Computed properties of AgCu2SbTe4 (I-42m)

This crystal was modelled from AgCu2SbS4 (I-42m) by replacing S by Te.

Method
Structure relaxed by PBEsol in our DFT code. Also run on that structure: TASK (VASP). Relaxed separately: the machine-learned potential SevenNet-l3i5 and r2SCAN (our DFT code).

Computing times, on virtual CPUs of a shared AMD EPYC server
Method | k-points | One run
PBEsol (our DFT code) | 10×10×10 | 3.2 min on 1 CPU
r2SCAN (our DFT code) | 10×10×10 | 1.7 min on 2 CPUs
TASK (VASP) | 10×10×10 | not given
SevenNet-l3i5 | n/a | under 1 s on 1 CPU
One run is the wall time to compute the 8-atom cell from scratch, at fixed geometry with those k-points, plus any analysis of its bands, orbitals and charges, which differs between methods.

TASK is a meta-GGA for band gaps, whose exchange depends strongly on the kinetic energy density, with LDA correlation. The density of states is a broadened average over interpolated bands, and can be 20% or more from the value at the Fermi level itself.

Structure
The crystal is tetragonal (I-42m). Its primitive cell in POSCAR format:
AgCu2SbTe4
1.0
-3.071 3.071 6.0777
3.071 -3.071 6.0777
3.071 3.071 -6.0777
Te Cu Ag Sb
4 2 1 1
Direct
0.1002 0.6147 0
0.3853 0.3853 0.4855
0.6147 0.1002 0
0.8998 0.8998 0.5145
0.25 0.75 0.5
0.75 0.25 0.5
0 0 0
0.5 0.5 0

Properties
Property | PBEsol | SevenNet-l3i5 | r2SCAN | TASK
Formation energy (eV/atom) | 0.000 | −0.081 | −0.082 | n/a
Volume per atom (Å³) | 28.66 | 30.43 | 29.55 | n/a
Bulk modulus (GPa) | 54 | 43 | 50 | n/a
Density of states at E_F (states/eV per atom) | 0.28 | n/a | 0.17 | 0.16
Shear modulus (GPa) | 17 | 11 | 18 | n/a
Debye temperature from elasticity (K) | 179 | 146 | 186 | n/a
Highest phonon at Γ (cm⁻¹) | 185 | 165 | 172 | n/a

It has no band gap in PBEsol.

Stability
At 0 K, PBEsol finds no imaginary vibration at the zone centre.